Relaxed structures: GeS

In GeS, a fraction x of the S atoms was replaced by Se. Every composition used one cell of 12 atoms with 6 of these sites, and the atoms and the lattice relaxed.

Ge3SeS2 (Ima2), relaxed in rev-vdW-DF2 (VASP):
{"group": "Ima2", "cell": {"a": 7.38, "b": 8.949, "c": 8.071}, "sites": [["Ge", "4b", 0.25, 0.5044, 0.7515], ["Ge", "8c", 0.0054, 0.7135, 0.01], ["S", "4a", 0, 0, 0.0458], ["S", "4b", 0.25, 0.7081, 0.2089], ["Se", "4b", 0.25, 0.1863, 0.7177]]}

Ge3Se2S (Amm2), relaxed in rev-vdW-DF2 (VASP):
{"group": "Amm2", "cell": {"a": 3.764, "b": 9.048, "c": 8.149}, "sites": [["Ge", "2a", 0, 0, 0.9962], ["Ge", "4e", 0.5, 0.2181, 0.7447], ["S", "2b", 0.5, 0, 0.1984], ["Se", "4d", 0, 0.1944, 0.5361]]}

Ge6Se5S (Imm2), relaxed in rev-vdW-DF2 (VASP):
{"group": "Imm2", "cell": {"a": 7.554, "b": 9.148, "c": 8.182}, "sites": [["Ge", "4c", 0.2494, 0, 0.2521], ["Ge", "4d", 0, 0.2053, 0.5096], ["Ge", "4d", 0, 0.2801, 0.0072], ["S", "2a", 0, 0, 0.0539], ["Se", "2b", 0, 0.5, 0.5325], ["Se", "8e", 0.2492, 0.3041, 0.2158]]}

GeSe (Amm2), relaxed in r2SCAN+rVV10 (VASP):
{"group": "Amm2", "cell": {"a": 3.753, "b": 9.208, "c": 8.293}, "sites": [["Ge", "2a", 0, 0, 0.0009], ["Ge", "4e", 0.5, 0.2084, 0.7358], ["Se", "2b", 0.5, 0, 0.2126], ["Se", "4d", 0, 0.1993, 0.5355]]}

GeSe (Amm2), relaxed in rev-vdW-DF2 (VASP):
{"group": "Amm2", "cell": {"a": 3.796, "b": 9.241, "c": 8.194}, "sites": [["Ge", "2a", 0, 0, 0.9993], ["Ge", "4e", 0.5, 0.207, 0.7387], ["Se", "2b", 0.5, 0, 0.2155], ["Se", "4d", 0, 0.1974, 0.532]]}
